Relaxed structures: Rb4FeSbCl12

Biaxial strain was applied to Rb4FeSbCl12 in the (001) plane. Positive strain is tensile. Indices refer to the conventional cell of the ordered crystal (P4/mmm). The atoms and the rest of the lattice relaxed, so that the only stress is the imposed one.

Rb4FeSbCl12 (P4/mmm), spin-polarized, relaxed in PBE (VASP):
{"group": "P4/mmm", "cell": {"a": 7.262, "c": 10.616}, "sites": [["Cl", "2g", 0, 0, 0.2275], ["Cl", "2h", 0.5, 0.5, 0.2712], ["Cl", "4j", 0.2356, 0.2356, 0], ["Cl", "4k", 0.2652, 0.2652, 0.5], ["Fe", "1a", 0, 0, 0], ["Rb", "4i", 0, 0.5, 0.2094], ["Sb", "1d", 0.5, 0.5, 0.5]]}

Rb4FeSbCl12 (P4/mmm), -1% biaxial strain in the (001) plane, spin-polarized, relaxed in PBE (VASP):
{"group": "P4/mmm", "cell": {"a": 7.189, "c": 10.734}, "sites": [["Cl", "2g", 0, 0, 0.2259], ["Cl", "2h", 0.5, 0.5, 0.2732], ["Cl", "4j", 0.2371, 0.2371, 0], ["Cl", "4k", 0.263, 0.263, 0.5], ["Fe", "1a", 0, 0, 0], ["Rb", "4i", 0, 0.5, 0.2094], ["Sb", "1d", 0.5, 0.5, 0.5]]}

Rb4FeSbCl12 (P4/mmm), -2% biaxial strain in the (001) plane, spin-polarized, relaxed in PBE (VASP):
{"group": "P4/mmm", "cell": {"a": 7.116, "c": 10.855}, "sites": [["Cl", "2g", 0, 0, 0.2243], ["Cl", "2h", 0.5, 0.5, 0.2751], ["Cl", "4j", 0.2385, 0.2385, 0], ["Cl", "4k", 0.2606, 0.2606, 0.5], ["Fe", "1a", 0, 0, 0], ["Rb", "4i", 0, 0.5, 0.2095], ["Sb", "1d", 0.5, 0.5, 0.5]]}

Rb4FeSbCl12 (P4/mmm), -3% biaxial strain in the (001) plane, spin-polarized, relaxed in PBE (VASP):
{"group": "P4/mmm", "cell": {"a": 7.044, "c": 10.973}, "sites": [["Cl", "2g", 0, 0, 0.2228], ["Cl", "2h", 0.5, 0.5, 0.2769], ["Cl", "4j", 0.24, 0.24, 0], ["Cl", "4k", 0.2583, 0.2583, 0.5], ["Fe", "1a", 0, 0, 0], ["Rb", "4i", 0, 0.5, 0.2098], ["Sb", "1d", 0.5, 0.5, 0.5]]}

Rb4FeSbCl12 (P4/mmm), -3% biaxial strain in the (001) plane, other dimensions held, spin-polarized, relaxed in PBE (VASP):
{"group": "P4/mmm", "cell": {"a": 7.044, "c": 10.617}, "sites": [["Cl", "2g", 0, 0, 0.2293], ["Cl", "2h", 0.5, 0.5, 0.2704], ["Cl", "4j", 0.2399, 0.2399, 0], ["Cl", "4k", 0.258, 0.258, 0.5], ["Fe", "1a", 0, 0, 0], ["Rb", "4i", 0, 0.5, 0.2153], ["Sb", "1d", 0.5, 0.5, 0.5]]}
